Trigonal Pb4Si7C from first principles

Pb4Si7C was modelled from Sn4Si7C (P3m1; itself made from Si by substitution) by replacing Sn by Pb.

How was it computed?
r2SCAN: meta-GGA DFT (our DFT code), gave the structure
PBEsol: plane-wave DFT (our DFT code), relaxed for itself
PET-MAD-S 1.6: machine-learned potential, relaxed for itself

Computing times, on virtual CPUs of a shared Intel Xeon server
Method | k-points | One run
r2SCAN (our DFT code) | 9×9×2 | 3.5 min on 1 CPU
r2SCAN (GPAW) | 9×9×2 | not given
PBEsol (our DFT code) | 9×9×2 | 3 min on 1 CPU
MGGAC (VASP) | 9×9×2 | not given
r2SCAN+SOC (our DFT code) | 9×9×2 | 2.2 min on 4 CPUs
HSE06 (our DFT code) | 9×9×2 | 3.2 min on 6 CPUs
PET-MAD-S 1.6 | n/a | under 1 s on 1 CPU
One run is the wall time to compute the 12-atom cell from scratch, at fixed geometry with those k-points, plus any analysis of its bands, orbitals and charges, which differs between methods.

A machine-learned potential finds that this structure, once disturbed, distorts and gains at least 165 meV per atom. The formation energy's elemental references include diamond-cubic C. The density of states is a broadened average over interpolated bands, and can be 20% or more from the value at the Fermi level itself.

Where are the atoms?
The crystal is trigonal (P3m1). Its primitive cell in POSCAR format:
Pb4Si7C
1.0
4.0927 0 0
-2.0464 3.5444 0
0 0 20.413
C Si Pb
1 7 4
Direct
0.3333 0.6667 0.2861
0.6667 0.3333 0.0804
0 0 0.2658
0.6667 0.3333 0.4528
0 0 0.6343
0.3333 0.6667 0.7834
0 0 0.749
0.6667 0.3333 0.9676
0 0 0.1348
0.3333 0.6667 0.3994
0.6667 0.3333 0.5819
0.3333 0.6667 0.9147

What does the calculation predict?
Method | Formation energy (eV/atom) | Volume per atom (Å³) | Density of states within 0.4 eV of E_F (states/eV per atom)
r2SCAN | 0.671 | 24.68 | 0.18
PBEsol | 0.690 | 24.34 | 0.23
PET-MAD-S 1.6 | 0.703 | 25.05 | n/a

It has no band gap in r2SCAN. It has none in HSE06 either.

What is known of its stability?
At 0 K, PET-MAD-S 1.6 finds it unstable against strain. In r2SCAN it is unstable against its elements.